Pb3Zn4Se7 (Cm)

Pb3Zn4Se7 was modelled from Cd3Zn4Te7 (Cm; itself made from ZnTe by substitution) by replacing Cd by Pb, then replacing Te by Se.

How was it computed?
We optimised the atoms and lattice with plane-wave HSE06, keeping the symmetry. For comparison we relaxed it with r2SCAN.

Computing times, on virtual CPUs of a shared AMD EPYC server
Method | k-points | One run
HSE06 | 6×6×2 | 84 s on 8 CPUs
r2SCAN | 6×6×2 | 2 min on 2 CPUs
r2SCAN+SOC | 6×6×2 | 86 s on 6 CPUs
PBE0 | 4×4×1 | 1.7 min on 2 CPUs
One run is the wall time to compute the 14-atom cell from scratch, at fixed geometry with those k-points, plus any analysis of its bands, orbitals and charges, which differs between methods. Semilocal runs correct the energies, forces and stresses of PBE0 for a coarse k-mesh, and a single run's time leaves them out.

A machine-learned potential finds that this structure, once disturbed, distorts and gains at least 19 meV per atom. Spin-orbit coupling is left out of the properties listed below, though the crystal holds Pb.

Where are the atoms?
data_Pb3Zn4Se7
_symmetry_space_group_name_H-M 'Cm'
_symmetry_Int_Tables_number 8
_cell_length_a 13.861
_cell_length_b 4.152
_cell_length_c 14.103
_cell_angle_alpha 90
_cell_angle_beta 90.69
_cell_angle_gamma 90
loop_
_atom_site_label
_atom_site_fract_x
_atom_site_fract_y
_atom_site_fract_z
Zn1 0.0875 0 0.7976
Zn2 0.7948 0 0.6582
Zn3 0.9257 0 0.2064
Zn4 0.6323 0 0.0608
Pb1 0.5096 0 0.5123
Pb2 0.2133 0 0.3418
Pb3 0.3632 0 0.9312
Se1 0.6289 0 0.715
Se2 0.3155 0 0.5605
Se3 0.0047 0 0.3673
Se4 0.7434 0 0.2067
Se5 0.4715 0 0.1277
Se6 0.154 0 0.9653
Se7 0.9056 0 0.7992

What is known of its stability?
At 0 K, the machine-learned potential PET-OMAD-S finds a vibration that is very soft or unstable.

What does the calculation predict?
Band gap (eV): HSE06 gives 1.63, r2SCAN gives 1.18
Formation energy (eV/atom): HSE06 gives −0.626, r2SCAN gives −0.638
Volume per atom (Å³): HSE06 gives 28.99, r2SCAN gives 28.48
Harmonic-mean electron mass (m_e): r2SCAN gives 0.698

In HSE06 the gap is indirect. PBE0 typically makes a semiconductor's gap 0.5 eV too wide. The hybrid PBE0 in a DFT program disagrees on the band gap, giving 2.30 eV. PBEsol in a DFT program disagrees on the formation energy, giving −0.464 eV/atom.